Magnetic moments of NiVBi2O8 (Imm2)

The starting structure is that of SbVO4 (Cm), with the V on one of its sites replaced by Ni, and Sb replaced by Bi.

VASP relaxed the atoms and the lattice in PBE+U, with PBE PAW potentials (O, V_pv, Ni_pv, Bi), a 520 eV cutoff, Gaussian smearing of 0.05 eV, U = 3.25 eV on V d, U = 6.2 eV on Ni d and 4×4×3 k-points along the computed cell's own vectors. r2SCAN was run once at that geometry, with no U, from the same starting spins. The spins are collinear and spin–orbit coupling is left out, so no moment has an orbital part. An atom's moment is the part within a sphere round it, so the atoms' moments needn't add up to the cell's. In a test, such moments on V to Ni lay typically 0.2 to 0.4 μB from measured ordered moments. In a test, a search of spin orders like the one below ended with antiparallel spins for three in four known antiferromagnets, and with parallel ones for seven in eight ferromagnets.

Computing times, on virtual CPUs of a shared server
Method | k-points | Work | Runs | Total CPU time
PBE+U (VASP) | 4×4×3 | 1 cell of 24 atoms, relaxed | 26 | 6.9 h
r2SCAN (VASP) | 4×4×3 | 1 cell of 24 atoms, fixed geometry | 1 | 64 min
A total includes any relaxation, mostly from another method's geometry, and further runs for band edges, spin states, other properties or references, whose cells and meshes can differ.

A machine-learned potential finds that the relaxed structure, once disturbed, distorts and gains about 12 meV per atom or more. The PBE+U formation energy is against the pure elements, each relaxed by the same method but with no U on V or Ni. It includes the fitted corrections of Wang et al. (2021) that the Materials Project uses: −0.687 eV for each O, −1.700 eV for each V and −2.541 eV for each Ni. In a test on known compounds, such values lay typically 0.05 eV per atom from measured enthalpies, and over 0.18 in one case of ten. It doesn't show whether the crystal is stable against other compounds.

The crystal is orthorhombic (Imm2). Its 24-atom cell in POSCAR format:
NiVBi2O8
1.0
-4.7229 3.3953 -0.0582
-0.2828 -3.3953 -4.7148
-4.4401 -6.7906 4.6565
O V Ni Bi
16 2 2 4
Direct
0.677 0.7002 0.9884
0.2243 0.7757 0.0179
0.5179 0.4821 0.7243
0.2998 0.323 0.9884
0.0743 0.5543 0.76
0.7842 0.2158 0.9729
0.4729 0.5271 0.2842
0.9457 0.4257 0.26
0.177 0.2002 0.4884
0.7243 0.2757 0.5179
0.0179 0.9821 0.2243
0.7998 0.823 0.4884
0.5743 0.0543 0.26
0.2842 0.7158 0.4729
0.9729 0.0271 0.7842
0.4457 0.9257 0.76
0.3832 0.6168 0.8832
0.8832 0.1168 0.3832
0.0001 0.9999 0.0001
0.5001 0.4999 0.5001
0.7468 0.2532 0.7468
0.624 0.376 0.124
0.2468 0.7532 0.2468
0.124 0.876 0.624

Spin moments in μB, in the same order of atoms:
PBE+U: −0.04 −0.01 −0.03 −0.04 −0.03 0.04 0.02 0.03 0.04 0.01 0.03 0.04 0.03 −0.04 −0.02 −0.03 0.89 −0.89 1.79 −1.79 0.01 0.03 −0.01 −0.03
r2SCAN: −0.02 0.01 −0.05 −0.02 −0.03 0.07 0.01 0.03 0.02 −0.01 0.05 0.02 0.03 −0.07 −0.01 −0.03 0.69 −0.69 1.65 −1.65 0.01 0.04 −0.01 −0.04

Net spin moment of the 24-atom cell: PBE+U gives 0.00 μB, r2SCAN gives 0.00 μB
Formation energy: PBE+U gives −1.575 eV/atom
Volume: PBE+U gives 12.59 Å³ per atom

In PBE+U the state given has antiparallel spins that cancel, and a gap at the computed k-points. Its spins started with sizes of 3 μB on V and 1 μB on Ni. The cell was doubled to hold this order. The crystal was first relaxed from a start with parallel spins, and two other patterns of signs were then tried at that geometry. The lower lay 17 meV per atom of Ni or V below the first state, so it was relaxed in its turn and is the one given. The first had parallel spins, with a net moment of 5.97 μB for this cell. An order that wasn't tried may lie lower. The relaxation kept the symmetry of the atoms and their starting spins. Any distortions of under 0.02 Å were then averaged out. The crystal started in the space group Cm and ended in Imm2. That change may belong to this one state at 0 K, and need not be seen in a sample.